Relaxed structures: V2TiMoO8

In V2TiMoO8, one O atom in 24 (next to 1 Mo, 1 Ti and 1 V) was replaced by N or P. All runs used one cell of 36 atoms, in which the atoms and the lattice relaxed.

V2TiMoO8 (Immm), spin-polarized, relaxed in PBEsol:
{"group": "Immm", "cell": {"a": 5.735, "b": 6.503, "c": 6.559}, "sites": [["Mo", "2d", 0, 0.5, 0], ["O", "4g", 0, 0.1979, 0], ["O", "4h", 0, 0.3002, 0.5], ["O", "8m", 0.2484, 0.5, 0.2047], ["Ti", "2c", 0, 0, 0.5], ["V", "4e", 0.2428, 0.5, 0.5]]}

N substituting for O (next to 1 Mo, 1 Ti and 1 V) in V2TiMoO8 (Immm), 1 in 24, spin-polarized, relaxed in r2SCAN:
36
Lattice="0 0 -6.4785 -0.0082 6.5689 0 8.8142 -3.2955 -3.2393" pbc="T T T"
O 5.801 3.282 -8.424
O 5.858 0.012 -7.774
O 8.782 -0.047 -7.778
O 7.266 -1.961 -6.479
V 1.537 -0.005 -6.479
V 4.399 0.008 -6.479
V 7.407 -0.03 -6.479
O 4.333 1.942 -6.479
O 1.475 1.989 -6.479
O 7.336 1.987 -6.479
Ti 0.058 3.281 -6.479
Mo 2.999 3.28 -6.479
Ti 5.984 3.307 -6.479
O 1.462 4.575 -6.479
O 4.334 4.624 -6.479
O 0 0.014 -5.217
O 2.879 -0.004 -5.176
O 5.858 0.012 -5.183
O 8.782 -0.047 -5.179
O 2.922 3.273 -4.515
O 5.801 3.282 -4.533
O 4.393 -1.312 -3.239
O 7.317 -1.345 -3.239
Ti 3.056 0.03 -3.239
Mo 5.933 0.001 -3.239
O 1.443 1.293 -3.239
O 4.399 1.324 -3.239
O 7.342 1.337 -3.239
V 1.444 3.265 -3.239
V 4.459 3.299 -3.239
V 7.343 3.285 -3.239
N 1.335 5.209 -3.239
Mo 0.158 6.487 -3.239
O 2.922 3.273 -1.963
O 0 0.014 -1.262
O 2.879 -0.004 -1.303

N substituting for O (next to 1 Mo, 1 Ti and 1 V) in V2TiMoO8 (Immm), 1 in 24, spin-polarized, relaxed in PBEsol:
36
Lattice="0 0 -6.4978 -0.0061 6.5602 0 8.6477 -3.2884 -3.2489" pbc="T T T"
O 8.633 -3.273 -8.481
O 5.734 3.275 -8.451
O 5.744 0.006 -7.792
O 8.612 -0.04 -7.793
O 7.13 -1.946 -6.498
V 1.519 -0.001 -6.498
V 4.315 0.001 -6.498
V 7.281 -0.03 -6.498
O 4.268 1.935 -6.498
O 1.433 1.951 -6.498
O 7.188 1.953 -6.498
Ti 0.008 3.284 -6.498
Mo 2.907 3.275 -6.498
Ti 5.846 3.287 -6.498
O 1.426 4.606 -6.498
O 4.265 4.622 -6.498
O 2.859 -0.004 -5.197
O 5.744 0.006 -5.203
O 8.612 -0.04 -5.202
O 8.633 -3.273 -4.515
O 2.869 3.273 -4.532
O 5.734 3.275 -4.544
O 4.308 -1.355 -3.249
O 7.163 -1.358 -3.249
Mo 0.145 -0.053 -3.249
Ti 2.99 0.02 -3.249
Mo 5.8 0.003 -3.249
O 1.424 1.323 -3.249
O 4.316 1.36 -3.249
O 7.182 1.355 -3.249
V 1.452 3.295 -3.249
V 4.414 3.29 -3.249
V 7.207 3.288 -3.249
N 1.318 5.185 -3.249
O 2.869 3.273 -1.966
O 2.859 -0.004 -1.301

P substituting for O (next to 1 Mo, 1 Ti and 1 V) in V2TiMoO8 (Immm), 1 in 24, spin-polarized, relaxed in r2SCAN:
36
Lattice="0 0 -6.4263 0.0031 6.8478 0 8.9199 -3.4188 -3.2131" pbc="T T T"
O 8.84 -3.352 -8.419
O 6.011 3.453 -8.359
O 8.852 -0.052 -7.698
O 5.939 0.006 -7.69
O 7.351 -2 -6.426
V 7.415 -0.26 -6.426
V 1.499 0.109 -6.426
V 4.391 0.069 -6.426
O 1.448 2.105 -6.426
O 4.507 2.094 -6.426
O 7.419 2.111 -6.426
Mo 8.806 3.263 -6.426
Mo 2.975 3.43 -6.426
Ti 0.12 3.477 -6.426
Ti 5.787 3.461 -6.426
O 1.491 4.811 -6.426
O 4.43 4.802 -6.426
O 8.852 -0.052 -5.155
O 5.939 0.006 -5.163
O 3.025 0.144 -5.129
O 3.013 3.281 -4.495
O 6.011 3.453 -4.494
O 8.84 -3.352 -4.433
O 4.594 -1.366 -3.213
O 7.406 -1.18 -3.213
Mo 5.918 -0.173 -3.213
Ti 2.992 0.501 -3.213
O 1.358 1.314 -3.213
O 4.686 1.379 -3.213
O 7.475 1.389 -3.213
V 7.415 3.144 -3.213
V 1.367 3.206 -3.213
V 4.556 3.387 -3.213
P 1.687 5.422 -3.213
O 3.013 3.281 -1.931
O 3.025 0.144 -1.297

P substituting for O (next to 1 Mo, 1 Ti and 1 V) in V2TiMoO8 (Immm), 1 in 24, spin-polarized, relaxed in PBEsol:
36
Lattice="0 0 -6.4505 0.0024 6.804 0 8.6956 -3.3978 -3.2252" pbc="T T T"
O 8.631 -3.356 -8.451
O 5.875 3.412 -8.378
O 5.763 -0.009 -7.708
O 8.624 -0.044 -7.749
O 7.21 -1.984 -6.45
V 7.228 -0.179 -6.451
V 1.464 0.076 -6.45
V 4.253 0.062 -6.45
O 1.452 2.002 -6.451
O 4.372 1.989 -6.45
O 7.237 1.992 -6.451
Mo 8.516 3.267 -6.45
Ti 0.216 3.448 -6.45
Mo 2.912 3.415 -6.45
Ti 5.575 3.456 -6.45
O 1.488 4.871 -6.45
O 4.31 4.866 -6.45
O 5.763 -0.009 -5.193
O 8.624 -0.044 -5.152
O 2.903 0.12 -5.146
O 8.631 -3.356 -4.45
O 2.924 3.289 -4.503
O 5.875 3.412 -4.523
O 4.522 -1.433 -3.225
O 7.268 -1.233 -3.225
Mo 5.824 -0.158 -3.225
Ti 2.917 0.522 -3.225
O 1.312 1.363 -3.225
O 4.575 1.415 -3.225
O 7.279 1.366 -3.225
V 7.202 3.139 -3.225
V 1.27 3.228 -3.225
V 4.433 3.403 -3.225
P 1.679 5.399 -3.225
O 2.924 3.289 -1.948
O 2.903 0.12 -1.304
